Relaxed structures: RuIrO4

In RuIrO4, one Ru atom in 4 was replaced by Al or Bi. All runs used one cell of 24 atoms, in which the atoms and the lattice relaxed.

RuIrO4 (P-421m), relaxed in BLYP (SIESTA):
{"group": "P-42_1m", "cell": {"a": 4.585, "c": 6.392}, "sites": [["Ir", "2c", 0, 0.5, 0.3744], ["O", "4e", 0.1924, 0.3076, 0.626], ["O", "4e", 0.1934, 0.3066, 0.1241], ["Ru", "2c", 0, 0.5, 0.8755]]}

Al substituting for Ru in RuIrO4 (P-421m), 1 in 4, relaxed in r2SCAN (VASP):
24
Lattice="-4.4748 -4.4748 0 -4.4871 4.4871 0 -0.0062 4.481 -6.219" pbc="T T T"
Ru -2.247 4.484 -5.463
O -5.355 5.863 -5.518
O -3.626 7.592 -5.518
O -5.352 1.379 -5.44
O -3.616 3.115 -5.44
Ru -6.728 4.49 -5.445
O -3.104 0.866 -3.894
O -5.864 3.627 -3.894
O -1.386 3.623 -3.906
O -3.107 5.345 -3.906
Ir -4.49 6.728 -3.938
Ir -4.484 2.247 -3.844
O -3.62 -1.377 -2.333
Ir -6.721 0.009 -2.324
Ir -2.24 0.003 -2.313
O -5.334 1.396 -2.254
O -0.861 1.383 -2.333
O -3.634 3.097 -2.254
Ru -4.478 -2.234 -0.776
O -5.847 -0.865 -0.766
O -7.595 0.883 -0.766
O -3.133 0.895 -0.764
Al -4.484 2.247 -0.775
O -5.835 3.598 -0.764

Al substituting for Ru in RuIrO4 (P-421m), 1 in 4, relaxed in PBEsol (VASP):
24
Lattice="-4.4577 -4.4577 0 -4.4684 4.4684 0 -0.0054 4.463 -6.2005" pbc="T T T"
O -8.068 3.103 -5.492
O -5.332 5.839 -5.492
O -5.327 1.375 -5.425
O -3.604 3.099 -5.425
Ru -6.7 4.471 -5.429
Ru -2.237 4.466 -5.446
O -3.089 0.86 -3.884
O -5.842 3.613 -3.884
O -1.382 3.611 -3.894
O -3.092 5.321 -3.894
Ir -4.471 6.7 -3.922
Ir -4.466 2.237 -3.837
O -3.608 -1.374 -2.325
Ir -6.695 0.008 -2.318
Ir -2.232 0.003 -2.308
O -5.314 1.389 -2.256
O -0.855 1.379 -2.325
O -3.618 3.085 -2.256
Ru -4.46 -2.226 -0.773
O -5.827 -0.859 -0.762
O -7.562 0.875 -0.762
O -3.115 0.886 -0.762
Al -4.466 2.237 -0.771
O -5.817 3.588 -0.762

Al substituting for Ru in RuIrO4 (P-421m), 1 in 4, relaxed in BLYP (SIESTA):
24
Lattice="-4.5653 -4.5653 0 -4.5761 4.5761 0 -0.0054 4.5707 -6.3245" pbc="T T T"
Ru -2.291 4.573 -5.556
O -5.458 5.982 -5.598
O -3.7 7.741 -5.598
O -5.456 1.408 -5.528
O -3.691 3.173 -5.528
Ru -6.861 4.579 -5.537
O -3.168 0.886 -3.952
O -5.979 3.696 -3.952
O -1.41 3.693 -3.969
O -3.172 5.454 -3.969
Ir -4.579 6.861 -4
Ir -4.573 2.291 -3.911
O -3.689 -1.401 -2.376
Ir -6.856 0.008 -2.366
Ir -2.285 0.003 -2.354
O -0.882 1.406 -2.376
O -5.446 1.419 -2.305
O -3.701 3.163 -2.305
Ru -4.568 -2.28 -0.788
O -5.969 -0.879 -0.785
O -7.744 0.896 -0.785
O -3.19 0.907 -0.785
Al -4.573 2.291 -0.786
O -5.957 3.674 -0.785

Bi substituting for Ru in RuIrO4 (P-421m), 1 in 4, relaxed in r2SCAN (VASP):
24
Lattice="-4.5564 -4.5564 0 -4.5649 4.5649 0 -0.0042 4.5606 -6.3864" pbc="T T T"
O -5.452 1.395 -5.623
O -3.673 3.174 -5.623
Ru -6.845 4.567 -5.572
Ru -2.285 4.563 -5.553
O -8.211 3.202 -5.451
O -5.48 5.932 -5.451
Ir -4.563 2.285 -4.061
O -3.159 0.881 -4.026
O -5.966 3.688 -4.026
O -1.408 3.686 -3.982
O -3.161 5.44 -3.982
Ir -4.567 6.845 -3.932
O -5.456 1.391 -2.518
O -3.669 3.178 -2.518
O -3.681 -1.399 -2.366
Ir -6.841 0.006 -2.408
Ir -2.28 0.002 -2.427
O -0.879 1.403 -2.366
Ru -4.559 -2.276 -0.796
O -5.969 -0.865 -0.789
O -1.471 -0.807 -0.789
O -3.089 0.811 -0.789
O -7.713 0.878 -0.789
Bi -4.563 2.285 -0.798

Bi substituting for Ru in RuIrO4 (P-421m), 1 in 4, relaxed in PBEsol (VASP):
24
Lattice="-4.5353 -4.5353 0 -4.5566 4.5566 0 -0.0107 4.5459 -6.3692" pbc="T T T"
O -5.434 1.401 -5.612
O -3.669 3.166 -5.612
Ru -6.83 4.562 -5.552
Ru -2.284 4.551 -5.547
O -8.181 3.211 -5.404
O -5.479 5.913 -5.404
Ir -4.551 2.284 -4.057
O -3.15 0.882 -4.014
O -5.953 3.685 -4.014
O -1.409 3.677 -3.975
O -3.158 5.426 -3.975
Ir -4.562 6.83 -3.913
O -5.446 1.389 -2.537
O -3.656 3.178 -2.537
O -3.668 -1.39 -2.355
Ir -6.819 0.016 -2.411
Ir -2.273 0.005 -2.418
O -0.878 1.401 -2.355
Ru -4.541 -2.262 -0.793
O -5.954 -0.849 -0.789
O -1.48 -0.787 -0.787
O -3.066 0.798 -0.787
O -7.684 0.881 -0.789
Bi -4.551 2.284 -0.792

Bi substituting for Ru in RuIrO4 (P-421m), 1 in 4, relaxed in BLYP (SIESTA):
24
Lattice="-4.651 -4.651 0 -4.7028 4.7028 0 -0.0259 4.6769 -6.5202" pbc="T T T"
O -5.591 1.463 -5.741
O -3.789 3.265 -5.741
Ru -7.041 4.716 -5.666
Ru -2.364 4.69 -5.697
O -8.412 3.345 -5.487
O -5.67 6.087 -5.487
Ir -4.69 2.364 -4.16
O -3.248 0.922 -4.091
O -6.132 3.806 -4.091
O -1.458 3.784 -4.073
O -3.27 5.596 -4.073
Ir -4.716 7.041 -3.994
O -5.626 1.428 -2.633
O -3.754 3.3 -2.633
Ir -7.015 0.039 -2.491
Ir -2.338 0.013 -2.463
O -3.765 -1.414 -2.416
O -0.912 1.44 -2.416
Ru -4.664 -2.313 -0.813
O -6.125 -0.852 -0.818
O -1.535 -0.791 -0.817
O -3.142 0.816 -0.817
O -7.906 0.929 -0.818
Bi -4.69 2.364 -0.806
